Computed properties of Y2Pt3PdSn2 (P3m1)

This crystal was derived from Y2Pt3PdGa2 (P3m1) by replacing Ga by Sn.

r2SCAN: meta-GGA DFT (our DFT code), gave the structure
HSE06: hybrid DFT (our DFT code), relaxed for itself
PBEsol: plane-wave DFT (our DFT code), relaxed for itself
PET-OMAD-S: machine-learned potential, relaxed for itself

Computing times, on virtual CPUs of a shared AMD EPYC server
Method | k-points | One run
r2SCAN (our DFT code) | 10×10×4 | 96 s on 1 CPU
r2SCAN (VASP) | 10×10×4 | not given
PBEsol (our DFT code) | 10×10×4 | 59 s on 1 CPU
r2SCAN+SOC (our DFT code) | 10×10×4 | 2.2 min on 2 CPUs
HSE06 (our DFT code) | 8×8×3 | 68 s on 6 CPUs
PET-OMAD-S | n/a | under 1 s on 1 CPU
PBEsol+DMFT (w2dynamics) | 10×10×4 | not given
One run is the wall time to compute the 8-atom cell from scratch, at fixed geometry with those k-points, plus any analysis of its bands, orbitals and charges, which differs between methods. DMFT's k-points and times are for primitive cells, which can have fewer atoms, and one run covers its bands and all the iterations of its loop.

HSE06 tends to make a metal's bands too wide and its moments too large, so a GGA is often nearer to measurement. The density of states is a broadened average over interpolated bands, and can be 20% or more from the value at the Fermi level itself.

Property | r2SCAN | HSE06 | PBEsol | PET-OMAD-S
Formation energy (eV/atom) | −1.061 | −1.174 | −1.006 | −1.003
Volume per atom (Å³) | 20.16 | 20.10 | 19.70 | 19.68
Bulk modulus (GPa) | 134 | 132 | 139 | 130
Density of states at E_F (states/eV per atom) | 0.42 | 0.36 | 0.45 | n/a
Shear modulus (GPa) | 54 | 56 | 55 | 52
Debye temperature from elasticity (K) | 266 | 272 | 268 | 260
Highest phonon at Γ (cm⁻¹) | n/a | 183 | 184 | 182

It has no band gap in r2SCAN. It has none in HSE06 either. Dynamical mean-field theory (PBEsol+DMFT in w2dynamics; U = 5.1 eV and J = 0.7 eV on Pd d) describes the paramagnet at 600 K. Such results depend on U and J. The paramagnet is a Fermi liquid. It has a mass enhancement of 1.0 and no large unscreened d moment.

At 0 K, PBEsol finds no imaginary vibration at the zone centre.

data_Y2Pt3PdSn2
_symmetry_space_group_name_H-M 'P3m1'
_symmetry_Int_Tables_number 156
_cell_length_a 4.533
_cell_length_b 4.533
_cell_length_c 9.06
_cell_angle_alpha 90
_cell_angle_beta 90
_cell_angle_gamma 120
loop_
_atom_site_label
_atom_site_fract_x
_atom_site_fract_y
_atom_site_fract_z
Sn1 0.6667 0.3333 0.2504
Sn2 0.6667 0.3333 0.7531
Y1 0 0 0.0004
Y2 0.3333 0.6667 0.4966
Pd1 0 0 0.6633
Pt1 0 0 0.3398
Pt2 0.3333 0.6667 0.1597
Pt3 0.3333 0.6667 0.8341